Relaxed structures: CuCr4AlSe8

A uniaxial stress strained CuCr4AlSe8 along [110]. Positive strain is tensile. The atoms and the rest of the lattice relaxed, so that the only stress is the imposed one.

CuCr4AlSe8 (F-43m), spin-polarized, relaxed in PBEsol (GPAW):
{"group": "F-43m", "cell": {"a": 10.369}, "sites": [["Al", "4b", 0, 0, 0.5], ["Cr", "16e", 0.1214, 0.1214, 0.8786], ["Cu", "4c", 0.25, 0.25, 0.25], ["Se", "16e", 0.1168, 0.1168, 0.1168], ["Se", "16e", 0.1344, 0.1344, 0.6344]]}

CuCr4AlSe8 (F-43m), -2% uniaxial strain along [110], spin-polarized, relaxed in PBEsol (GPAW):
{"group": "Imm2", "cell": {"a": 7.185, "b": 7.364, "c": 10.456}, "sites": [["Al", "2a", 0, 0, 0.4978], ["Cr", "4c", 0.2431, 0, 0.8788], ["Cr", "4d", 0, 0.2428, 0.1212], ["Cu", "2b", 0, 0.5, 0.753], ["Se", "4c", 0.2329, 0.5, 0.1359], ["Se", "4c", 0.2361, 0, 0.1152], ["Se", "4d", 0, 0.2356, 0.8851], ["Se", "4d", 0, 0.2664, 0.3635]]}

CuCr4AlSe8 (F-43m), -1% uniaxial strain along [110], spin-polarized, relaxed in PBEsol (GPAW):
{"group": "Imm2", "cell": {"a": 7.258, "b": 7.347, "c": 10.413}, "sites": [["Al", "2a", 0, 0, 0.4989], ["Cr", "4c", 0.2429, 0, 0.8787], ["Cr", "4d", 0, 0.2427, 0.1213], ["Cu", "2b", 0, 0.5, 0.7515], ["Se", "4c", 0.232, 0.5, 0.1352], ["Se", "4c", 0.2349, 0, 0.116], ["Se", "4d", 0, 0.2346, 0.8841], ["Se", "4d", 0, 0.2675, 0.3645]]}

CuCr4AlSe8 (F-43m), +1% uniaxial strain along [110], spin-polarized, relaxed in PBEsol (GPAW):
{"group": "Imm2", "cell": {"a": 7.317, "b": 7.405, "c": 10.323}, "sites": [["Al", "2a", 0, 0, 0.501], ["Cr", "4c", 0.2427, 0, 0.1214], ["Cr", "4d", 0, 0.2425, 0.8786], ["Cu", "2b", 0, 0.5, 0.2486], ["Se", "4c", 0.23, 0.5, 0.8667], ["Se", "4c", 0.2327, 0, 0.8822], ["Se", "4d", 0, 0.2324, 0.1177], ["Se", "4d", 0, 0.2696, 0.6336]]}

CuCr4AlSe8 (F-43m), +2% uniaxial strain along [110], spin-polarized, relaxed in PBEsol (GPAW):
{"group": "Imm2", "cell": {"a": 7.302, "b": 7.478, "c": 10.279}, "sites": [["Al", "2a", 0, 0, 0.5021], ["Cr", "4c", 0.2427, 0, 0.1215], ["Cr", "4d", 0, 0.2423, 0.8785], ["Cu", "2b", 0, 0.5, 0.2472], ["Se", "4c", 0.2288, 0.5, 0.8678], ["Se", "4c", 0.2317, 0, 0.8813], ["Se", "4d", 0, 0.2313, 0.1185], ["Se", "4d", 0, 0.2703, 0.6328]]}

CuCr4AlSe8 (F-43m), +2% uniaxial strain along [110], other dimensions held, spin-polarized, relaxed in PBEsol (GPAW):
{"group": "Imm2", "cell": {"a": 7.332, "b": 7.478, "c": 10.368}, "sites": [["Al", "2a", 0, 0, 0.4983], ["Cr", "4c", 0.2426, 0, 0.8786], ["Cr", "4d", 0, 0.2423, 0.1214], ["Cu", "2b", 0, 0.5, 0.7522], ["Se", "4c", 0.2295, 0.5, 0.1332], ["Se", "4c", 0.232, 0, 0.1177], ["Se", "4d", 0, 0.2317, 0.8825], ["Se", "4d", 0, 0.2698, 0.3664]]}
